Relaxed structures: Au8Al

Films of Au8Al with (101) faces were cut to different thicknesses. Each has the bulk's composition, and bare surfaces. Indices refer to the conventional cell of the ordered crystal (I4/mmm). On the cubic axes of the simpler crystal in which Al and Au aren't told apart, (101) is of the type {311}. The in-plane lattice was held at the bulk's, and all atoms relaxed.

Au8Al (I4/mmm), relaxed in PBEsol:
{"group": "I4/mmm", "cell": {"a": 8.673, "c": 4.011}, "sites": [["Al", "2a", 0, 0, 0], ["Au", "8h", 0.1619, 0.1619, 0.5], ["Au", "8i", 0, 0.3296, 0]]}

Au8Al (I4/mmm), relaxed in r2SCAN:
{"group": "I4/mmm", "cell": {"a": 8.945, "c": 3.875}, "sites": [["Al", "2a", 0, 0, 0], ["Au", "8h", 0.1595, 0.1595, 0.5], ["Au", "8i", 0, 0.3307, 0]]}

The (101) surface of Au8Al (I4/mmm), 3.6 Å film, relaxed in PBEsol:
9
Lattice="6.4527 -0.0117 0 -0.6112 6.4237 0 0 0 15.4401" pbc="T T F"
Au 3.264 2.894 6.492
Au 1.15 0.83 6.646
Au 5.122 5.19 6.646
Al 5.252 1.083 7.72
Au 0.792 3.282 7.72
Au 2.647 5.319 7.72
Au 2.901 1.346 8.795
Au 4.771 3.399 8.795
Au 0.176 5.707 8.948

The (101) surface of Au8Al (I4/mmm), 3.6 Å film, relaxed in r2SCAN:
9
Lattice="6.6151 0.0235 0 -0.5912 6.5887 0 0 0 15.4401" pbc="T T F"
Au 3.282 3.06 6.454
Au 1.081 0.908 6.741
Au 5.22 5.451 6.741
Al 5.39 1.14 7.72
Au 0.861 3.406 7.72
Au 2.713 5.439 7.72
Au 3.083 1.348 8.699
Au 4.968 3.417 8.699
Au 0.292 5.784 8.986

The (101) surface of Au8Al (I4/mmm), 7.2 Å film, relaxed in PBEsol:
18
Lattice="6.4527 -0.0117 0 -0.6112 6.4237 0 0 0 19.0422" pbc="T T F"
Au 1.16 0.851 6.697
Au 3.291 2.869 6.723
Au 5.101 5.178 6.697
Au 0.599 3.364 7.514
Au 2.547 5.503 7.514
Al 5.159 1.167 7.57
Au 0.162 5.719 9.033
Au 2.747 1.447 9.056
Au 4.656 3.542 9.056
Au 0.102 1.824 9.986
Au 2.076 3.976 10.009
Au 4.035 6.141 9.986
Al 4.144 2.092 11.472
Au -0.309 4.192 11.528
Au 1.639 6.33 11.528
Au 6.011 0.391 12.319
Au 1.69 2.42 12.345
Au 3.589 4.505 12.345

The (101) surface of Au8Al (I4/mmm), 10.8 Å film, relaxed in PBEsol:
27
Lattice="6.4527 -0.0117 0 -0.6112 6.4237 0 0 0 22.6444" pbc="T T F"
Au 1.196 0.805 6.647
Au 3.322 2.841 6.622
Au 5.151 5.146 6.647
Al 5.177 1.151 7.424
Au 0.668 3.316 7.487
Au 2.602 5.439 7.487
Au 2.815 1.409 8.954
Au 4.701 3.478 8.954
Au 0.239 5.649 8.98
Au 0.149 1.771 10.024
Au 4.092 6.099 10.024
Au 2.168 3.892 10.146
Au 2.154 0.095 11.322
Al 4.051 2.177 11.322
Au 5.947 4.258 11.322
Au 5.933 0.462 12.498
Au 1.499 2.594 12.62
Au 3.398 4.678 12.62
Au 3.4 0.875 13.69
Au 5.286 2.945 13.69
Au 0.798 5.14 13.664
Au 0.981 1.049 15.158
Al 2.924 3.203 15.22
Au 4.888 5.338 15.158
Au 4.779 1.513 16.022
Au 0.452 3.56 15.997
Au 2.339 5.631 15.997

The (101) surface of Au8Al (I4/mmm), 14.4 Å film, relaxed in PBEsol:
36
Lattice="6.4527 -0.0117 0 -0.6112 6.4237 0 0 0 26.2466" pbc="T T F"
Au 1.171 0.829 6.642
Au 3.305 2.856 6.627
Au 5.125 5.169 6.642
Al 5.151 1.174 7.391
Au 0.649 3.341 7.473
Au 2.575 5.456 7.473
Au 2.799 1.407 8.95
Au 4.7 3.495 8.95
Au 0.215 5.671 8.965
Au 0.142 1.773 10.024
Au 4.089 6.106 10.024
Au 2.158 3.901 10.095
Au 2.171 0.038 11.33
Al 4.086 2.144 11.266
Au 6.005 4.247 11.33
Au 5.986 0.414 12.481
Au 1.568 2.544 12.532
Au 3.455 4.614 12.532
Au 3.445 0.833 13.715
Au 5.332 2.904 13.715
Au 0.914 5.034 13.766
Au 0.895 1.201 14.916
Au 4.729 5.409 14.916
Al 2.814 3.303 14.981
Au 4.742 1.547 16.152
Au 0.305 3.686 16.223
Au 2.2 5.766 16.223
Au 2.2 1.953 17.297
Au 4.101 4.04 17.297
Au -0.379 6.212 17.281
Au 4.325 -0.008 18.774
Au -0.202 2.118 18.774
Al 1.749 4.273 18.855
Au 1.775 0.278 19.605
Au 3.595 2.592 19.62
Au 5.729 4.618 19.605
